Relaxed structures: CdIn2SnO6

In CdIn2SnO6, every In atom was replaced by Al, Sc or Ga. Each began in the structure of CdIn2SnO6, and the atoms and the lattice relaxed within its symmetry.

CdIn2SnO6 (P-6m2), unstable to distortion according to a learned potential, relaxed in LDA (CP2K):
{"group": "P-6m2", "cell": {"a": 3.538, "c": 12.385}, "sites": [["Cd", "1c", "1/3", "2/3", 0], ["In", "2g", 0, 0, 0.2436], ["O", "1a", 0, 0, 0], ["O", "1b", 0, 0, 0.5], ["O", "2h", "1/3", "2/3", 0.1906], ["O", "2i", "2/3", "1/3", 0.3416], ["Sn", "1f", "2/3", "1/3", 0.5]]}

CdAl2SnO6 (P-6m2), unstable to distortion according to a learned potential, relaxed in r2SCAN (VASP):
{"group": "P-6m2", "cell": {"a": 3.367, "c": 12.555}, "sites": [["Al", "2g", 0, 0, 0.2497], ["Cd", "1c", "1/3", "2/3", 0], ["O", "1a", 0, 0, 0], ["O", "1b", 0, 0, 0.5], ["O", "2h", "1/3", "2/3", 0.2048], ["O", "2i", "2/3", "1/3", 0.3397], ["Sn", "1f", "2/3", "1/3", 0.5]]}

CdAl2SnO6 (P-6m2), unstable to distortion according to a learned potential, relaxed in PBEsol (VASP):
{"group": "P-6m2", "cell": {"a": 3.375, "c": 12.441}, "sites": [["Al", "2g", 0, 0, 0.2486], ["Cd", "1c", "1/3", "2/3", 0], ["O", "1a", 0, 0, 0], ["O", "1b", 0, 0, 0.5], ["O", "2h", "1/3", "2/3", 0.2027], ["O", "2i", "2/3", "1/3", 0.3375], ["Sn", "1f", "2/3", "1/3", 0.5]]}

CdAl2SnO6 (P-6m2), unstable to distortion according to a learned potential, relaxed in LDA (CP2K):
{"group": "P-6m2", "cell": {"a": 3.345, "c": 12.296}, "sites": [["Al", "2g", 0, 0, 0.2482], ["Cd", "1c", "1/3", "2/3", 0], ["O", "1a", 0, 0, 0], ["O", "1b", 0, 0, 0.5], ["O", "2h", "1/3", "2/3", 0.2021], ["O", "2i", "2/3", "1/3", 0.338], ["Sn", "1f", "2/3", "1/3", 0.5]]}

CdSc2SnO6 (P-6m2), unstable to distortion according to a learned potential, relaxed in r2SCAN (VASP):
{"group": "P-6m2", "cell": {"a": 3.539, "c": 12.261}, "sites": [["Cd", "1c", "1/3", "2/3", 0], ["O", "1a", 0, 0, 0], ["O", "1b", 0, 0, 0.5], ["O", "2h", "1/3", "2/3", 0.1959], ["O", "2i", "2/3", "1/3", 0.3396], ["Sc", "2g", 0, 0, 0.24], ["Sn", "1f", "2/3", "1/3", 0.5]]}

CdSc2SnO6 (P-6m2), unstable to distortion according to a learned potential, relaxed in LDA (CP2K):
{"group": "P-6m2", "cell": {"a": 3.489, "c": 12.057}, "sites": [["Cd", "1c", "1/3", "2/3", 0], ["O", "1a", 0, 0, 0], ["O", "1b", 0, 0, 0.5], ["O", "2h", "1/3", "2/3", 0.196], ["O", "2i", "2/3", "1/3", 0.3383], ["Sc", "2g", 0, 0, 0.241], ["Sn", "1f", "2/3", "1/3", 0.5]]}

CdGa2SnO6 (P-6m2), unstable to distortion according to a learned potential, relaxed in PBEsol (VASP):
{"group": "P-6m2", "cell": {"a": 3.425, "c": 12.508}, "sites": [["Cd", "1c", "1/3", "2/3", 0], ["Ga", "2g", 0, 0, 0.2478], ["O", "1a", 0, 0, 0], ["O", "1b", 0, 0, 0.5], ["O", "2h", "1/3", "2/3", 0.1993], ["O", "2i", "2/3", "1/3", 0.3395], ["Sn", "1f", "2/3", "1/3", 0.5]]}

CdGa2SnO6 (P-6m2), unstable to distortion according to a learned potential, relaxed in LDA (CP2K):
{"group": "P-6m2", "cell": {"a": 3.393, "c": 12.36}, "sites": [["Cd", "1c", "1/3", "2/3", 0], ["Ga", "2g", 0, 0, 0.2478], ["O", "1a", 0, 0, 0], ["O", "1b", 0, 0, 0.5], ["O", "2h", "1/3", "2/3", 0.199], ["O", "2i", "2/3", "1/3", 0.3397], ["Sn", "1f", "2/3", "1/3", 0.5]]}

CdSc2SnO6 (P-6m2), held on the lattice of CdIn2SnO6, relaxed in r2SCAN (VASP):
{"group": "P-6m2", "cell": {"a": 3.568, "c": 12.564}, "sites": [["Cd", "1c", "1/3", "2/3", 0], ["O", "1a", 0, 0, 0], ["O", "1b", 0, 0, 0.5], ["O", "2h", "1/3", "2/3", 0.1991], ["O", "2i", "2/3", "1/3", 0.3426], ["Sc", "2g", 0, 0, 0.2437], ["Sn", "1f", "2/3", "1/3", 0.5]]}

CdSc2SnO6 (P-6m2), held on the lattice of CdIn2SnO6, relaxed in PBEsol (VASP):
{"group": "P-6m2", "cell": {"a": 3.567, "c": 12.525}, "sites": [["Cd", "1c", "1/3", "2/3", 0], ["O", "1a", 0, 0, 0], ["O", "1b", 0, 0, 0.5], ["O", "2h", "1/3", "2/3", 0.1996], ["O", "2i", "2/3", "1/3", 0.3414], ["Sc", "2g", 0, 0, 0.2442], ["Sn", "1f", "2/3", "1/3", 0.5]]}

CdSc2SnO6 (P-6m2), held on the lattice of CdIn2SnO6, relaxed in LDA (CP2K):
{"group": "P-6m2", "cell": {"a": 3.538, "c": 12.385}, "sites": [["Cd", "1c", "1/3", "2/3", 0], ["O", "1a", 0, 0, 0], ["O", "1b", 0, 0, 0.5], ["O", "2h", "1/3", "2/3", 0.2002], ["O", "2i", "2/3", "1/3", 0.3415], ["Sc", "2g", 0, 0, 0.2448], ["Sn", "1f", "2/3", "1/3", 0.5]]}
